Relaxed structures: Tl2InBiBr6

In Tl2InBiBr6, one Br atom in 18 (site 2 of 2) was replaced by Cl, Te or I. All runs used one cell of 30 atoms, in which the atoms and the lattice relaxed.

Tl2InBiBr6 (R3), relaxed in r2SCAN:
{"group": "R3", "cell": {"a": 8.124, "c": 20.629}, "sites": [["Bi", "3a", 0, 0, 0.699], ["Br", "9b", 0.0093, 0.4039, 0.4412], ["Br", "9b", 0.0765, 0.7075, 0.2795], ["In", "3a", 0, 0, 0.2041], ["Tl", "3a", 0, 0, 0.4907], ["Tl", "3a", 0, 0, 0.9983]]}

Tl2InBiBr6 (R3), relaxed in r2SCAN+SOC:
{"group": "R3", "cell": {"a": 8.069, "c": 20.701}, "sites": [["Bi", "3a", 0, 0, 0.699], ["Br", "9b", 0.0044, 0.4034, 0.4415], ["Br", "9b", 0.0782, 0.7151, 0.2794], ["In", "3a", 0, 0, 0.203], ["Tl", "3a", 0, 0, 0.4922], ["Tl", "3a", 0, 0, 0.9976]]}

Cl substituting for Br (site 2 of 2) in Tl2InBiBr6 (R3), 1 in 18, relaxed in r2SCAN:
30
Lattice="-4.0409 7.0372 0.0205 4.0459 7.0401 -0.011 0.0835 -0.0145 -20.5454" pbc="T T T"
Tl -3.935 7.016 -20.491
Br 1.48 2.861 -19.428
Br -2.148 4.377 -19.417
Br 0.977 6.77 -19.44
In 0.122 9.351 -17.832
Tl 0.13 4.688 -16.915
Br 2.626 8.927 -15.851
Br -0.669 11.79 -15.886
Br -1.489 7.44 -15.765
Bi -3.926 7.025 -14.277
Tl 0.131 9.462 -13.563
Br 1.859 6.743 -12.605
Br 0.997 2.041 -12.502
Cl -2.743 5.296 -12.533
In -0.085 4.71 -11.151
Tl 4.035 7.002 -10.06
Br 2.418 4.155 -9.142
Br -0.785 7.075 -9.109
Br 2.356 9.836 -9.136
Bi -0.015 9.381 -7.562
Tl -0.002 4.686 -6.84
Br 1.393 7.591 -5.797
Br -2.255 9.054 -5.782
Br 0.837 11.492 -5.8
In 4.045 7.028 -4.211
Tl 0.006 9.375 -3.268
Br -0.808 2.405 -2.223
Br 2.393 5.103 -2.223
Br -1.536 6.535 -2.218
Bi 0.016 4.678 -0.653

Cl substituting for Br (site 2 of 2) in Tl2InBiBr6 (R3), 1 in 18, relaxed in PBEsol:
30
Lattice="-3.9483 6.8841 0.018 3.9611 6.8915 -0.0095 0.0711 -0.0126 -20.6183" pbc="T T T"
Br 1.45 2.783 -19.479
Br -2.135 4.282 -19.472
Br 0.953 6.649 -19.491
In 0.11 9.153 -17.87
Tl 0.108 4.587 -17.054
Br 2.542 8.757 -15.9
Br -0.681 11.512 -15.942
Br -1.437 7.29 -15.836
Bi -3.845 6.869 -14.329
Tl 0.121 9.253 -13.677
Br 0.962 2.036 -12.555
Cl -2.646 5.16 -12.587
Br 1.786 6.581 -12.647
In -0.079 4.606 -11.133
Tl 3.951 6.855 -10.193
Br 2.363 4.105 -9.154
Br -0.792 6.906 -9.119
Br 2.354 9.607 -9.135
Bi -0.008 9.182 -7.564
Tl 0 4.587 -6.909
Br 1.375 7.403 -5.791
Br -2.226 8.866 -5.777
Br 0.842 11.267 -5.79
In 3.96 6.882 -4.184
Tl 0.011 9.176 -3.354
Br -0.807 2.326 -2.217
Br 2.379 4.997 -2.214
Br -1.515 6.431 -2.208
Bi 0.017 4.58 -0.642
Tl -3.93 6.881 0.008

Cl substituting for Br (site 2 of 2) in Tl2InBiBr6 (R3), 1 in 18, relaxed in r2SCAN+SOC:
30
Lattice="-4.0204 7.0006 0.0218 4.0265 7.0041 -0.0112 0.0867 -0.016 -20.5579" pbc="T T T"
Tl -3.905 6.975 -20.49
Br 0.947 6.772 -19.452
Br 1.533 2.855 -19.436
Br -2.141 4.306 -19.419
In 0.129 9.301 -17.823
Tl 0.143 4.668 -16.945
Br 2.6 8.886 -15.865
Br -0.643 11.697 -15.899
Br -1.452 7.425 -15.779
Bi -3.899 6.99 -14.284
Tl 0.136 9.413 -13.552
Br 1.842 6.669 -12.612
Br 0.972 2.058 -12.502
Cl -2.692 5.27 -12.515
In -0.09 4.692 -11.141
Tl 4.008 6.97 -10.072
Br 2.35 9.823 -9.16
Br 2.367 4.143 -9.148
Br -0.773 7.011 -9.127
Bi -0.02 9.335 -7.57
Tl -0.007 4.662 -6.837
Br 1.435 7.561 -5.801
Br -2.262 8.956 -5.78
Br 0.793 11.468 -5.796
In 4.021 6.99 -4.2
Tl 0.006 9.32 -3.292
Br -0.785 2.356 -2.233
Br 2.402 5.105 -2.238
Br -1.565 6.494 -2.235
Bi 0.019 4.652 -0.657

Te substituting for Br (site 2 of 2) in Tl2InBiBr6 (R3), 1 in 18, relaxed in r2SCAN:
30
Lattice="-4.0752 6.9336 0.0235 4.0379 6.9122 0.0295 -0.016 -0.0808 -20.502" pbc="T T T"
Tl 3.986 6.853 -20.406
Br 1.346 2.799 -19.425
Br -2.307 4.239 -19.39
Br 0.801 6.667 -19.402
In 0.01 9.176 -17.685
Tl -0.089 4.456 -16.809
Br -1.845 7.271 -15.915
Br 2.327 8.697 -15.821
Br -0.906 11.549 -15.762
Bi -3.958 6.731 -14.147
Tl -0.021 9.011 -13.518
Br 0.805 2.167 -12.397
Te -2.603 4.886 -12.332
Br 1.764 6.484 -12.323
In 0.027 4.59 -11.094
Tl -3.919 6.79 -9.881
Br 2.241 4.026 -9.182
Br -1.566 2.867 -9.065
Br -0.573 6.842 -9.128
Bi 0.005 9.256 -7.609
Tl 0.004 4.595 -6.701
Br -2.224 8.773 -5.879
Br 0.703 11.424 -5.891
Br 1.471 7.603 -5.823
In -0.013 0.038 -4.169
Tl -0.046 9.265 -3.274
Br -0.877 2.39 -2.251
Br 2.321 5.062 -2.258
Br -1.636 6.507 -2.233
Bi -0.037 4.65 -0.637

Te substituting for Br (site 2 of 2) in Tl2InBiBr6 (R3), 1 in 18, relaxed in PBEsol:
30
Lattice="-3.9782 6.7908 0.025 3.9597 6.7804 0.0279 -0.0077 -0.0788 -20.5205" pbc="T T T"
Tl 3.923 6.718 -20.472
Br 1.377 2.716 -19.425
Br -2.267 4.128 -19.399
Br 0.805 6.554 -19.399
In 0.012 8.991 -17.676
Tl -0.055 4.382 -16.927
Br -1.734 7.108 -15.912
Br 2.325 8.555 -15.826
Br -0.884 11.293 -15.787
Bi -3.876 6.612 -14.155
Tl -0.014 8.842 -13.605
Br 0.835 2.096 -12.38
Te -2.603 4.745 -12.303
Br 1.73 6.41 -12.33
In 0.012 4.506 -11.089
Tl -3.85 6.68 -9.955
Br 2.201 3.969 -9.177
Br -1.531 2.828 -9.072
Br -0.569 6.715 -9.135
Bi 0.007 9.083 -7.59
Tl 0.01 4.521 -6.772
Br 1.477 7.418 -5.81
Br -2.202 8.602 -5.844
Br 0.732 11.207 -5.833
In -0.016 0.03 -4.147
Tl -0.026 9.071 -3.357
Br -0.862 2.309 -2.236
Br 2.327 4.955 -2.235
Br -1.598 6.387 -2.223
Bi -0.024 4.55 -0.626

Te substituting for Br (site 2 of 2) in Tl2InBiBr6 (R3), 1 in 18, relaxed in r2SCAN+SOC:
30
Lattice="-4.0672 6.903 0.0284 4.005 6.8671 0.0254 0.0072 -0.0815 -20.4722" pbc="T T T"
Tl 3.977 6.806 -20.355
Br 1.439 2.817 -19.41
Br -2.3 4.131 -19.375
Br 0.748 6.693 -19.398
In 0.002 9.123 -17.655
Tl -0.065 4.428 -16.817
Br -1.789 7.271 -15.931
Br 2.278 8.669 -15.83
Br -0.856 11.439 -15.806
Bi -3.897 6.681 -14.131
Tl -0.014 8.958 -13.501
Br 0.779 2.217 -12.354
Te -2.558 4.868 -12.286
Br 1.708 6.378 -12.31
In 0.046 4.567 -11.015
Tl -3.907 6.774 -9.891
Br 2.171 4.03 -9.167
Br -1.534 2.889 -9.057
Br -0.584 6.755 -9.107
Bi -0.009 9.201 -7.564
Tl -0.008 4.558 -6.659
Br 1.528 7.582 -5.782
Br -2.245 8.672 -5.814
Br 0.65 11.398 -5.827
In -0.015 0.031 -4.16
Tl -0.058 9.211 -3.248
Br -0.822 2.324 -2.28
Br 2.325 5.085 -2.285
Br -1.711 6.458 -2.26
Bi -0.043 4.624 -0.651

I substituting for Br (site 2 of 2) in Tl2InBiBr6 (R3), 1 in 18, relaxed in r2SCAN:
30
Lattice="-4.1071 7.0014 -0.0274 4.0861 6.9893 0.0164 -0.1163 0.0169 -20.7277" pbc="T T T"
Tl 3.934 7.011 -20.668
Br 1.233 2.903 -19.633
Br -2.404 4.4 -19.647
Br 0.726 6.787 -19.622
In -0.184 9.38 -18.105
Tl -0.196 4.667 -17.108
Br -1.981 7.45 -16.267
Br 2.303 8.794 -16.126
Br -1.079 11.717 -16.05
Bi 3.921 7.006 -14.539
Tl -0.209 9.181 -13.92
Br 0.743 2.146 -12.811
I -2.625 5.099 -12.811
Br 1.76 6.75 -12.641
In 0.123 4.649 -11.006
Tl -4.072 7.061 -10.235
Br -0.858 7.08 -9.097
Br 2.413 9.734 -9.065
Br -1.495 11.244 -9.057
Bi 0.019 9.333 -7.518
Tl 0.006 4.661 -6.839
Br 1.355 7.512 -5.731
Br -2.246 9.086 -5.749
Br 0.93 11.396 -5.728
In -4.106 7.019 -4.249
Tl -0.013 9.338 -3.222
Br -0.843 2.397 -2.228
Br 2.364 5.117 -2.232
Br -1.626 6.519 -2.234
Bi -0.028 4.687 -0.684

I substituting for Br (site 2 of 2) in Tl2InBiBr6 (R3), 1 in 18, relaxed in PBEsol:
30
Lattice="-4.0102 6.8579 -0.0271 3.9991 6.8515 0.0154 -0.11 0.0174 -20.7544" pbc="T T T"
Br -2.367 4.31 -19.657
Br 1.232 2.821 -19.647
Br 0.733 6.666 -19.631
In -0.161 9.187 -18.081
Tl -0.166 4.575 -17.212
Br -1.868 7.293 -16.244
Br 2.255 8.668 -16.132
Br -1.047 11.453 -16.057
Bi 3.844 6.873 -14.538
Tl -0.189 9.014 -13.96
Br 0.738 2.115 -12.786
I -2.565 4.982 -12.793
Br 1.699 6.617 -12.647
In 0.116 4.557 -10.993
Tl -3.989 6.913 -10.317
Br -1.609 2.706 -9.103
Br -0.856 6.905 -9.109
Br -1.484 11.04 -9.068
Bi 0.019 9.143 -7.528
Tl 0.003 4.572 -6.899
Br -2.223 8.889 -5.757
Br 1.356 7.347 -5.74
Br 0.908 11.193 -5.738
In -4.008 6.872 -4.214
Tl -0.01 9.146 -3.317
Br -0.847 2.323 -2.221
Br 2.356 5.006 -2.225
Br -1.596 6.415 -2.231
Bi -0.022 4.589 -0.671
Tl 3.968 6.854 0.005

I substituting for Br (site 2 of 2) in Tl2InBiBr6 (R3), 1 in 18, relaxed in r2SCAN+SOC:
30
Lattice="-4.0903 6.9691 -0.0267 4.056 6.9491 0.0138 -0.1071 0.0197 -20.7584" pbc="T T T"
Tl 3.906 6.978 -20.683
Br 1.275 2.91 -19.662
Br -2.411 4.328 -19.683
Br 0.681 6.794 -19.648
In -0.187 9.335 -18.109
Tl -0.201 4.641 -17.158
Br -1.952 7.447 -16.298
Br 2.238 8.756 -16.164
Br -1.07 11.628 -16.088
Bi 3.898 6.965 -14.562
Tl -0.21 9.134 -13.925
Br 0.722 2.166 -12.812
I -2.566 5.098 -12.835
Br 1.736 6.671 -12.643
In 0.125 4.617 -11.008
Tl -4.045 7.024 -10.268
Br -1.626 2.758 -9.096
Br -0.825 6.996 -9.115
Br -1.537 11.174 -9.1
Bi 0.02 9.281 -7.535
Tl 0.012 4.637 -6.825
Br -2.249 8.989 -5.758
Br 1.397 7.493 -5.735
Br 0.883 11.379 -5.744
In -4.083 6.989 -4.229
Tl -0.022 9.3 -3.244
Br -0.826 2.355 -2.243
Br 2.367 5.123 -2.244
Br -1.663 6.501 -2.241
Bi -0.037 4.667 -0.688
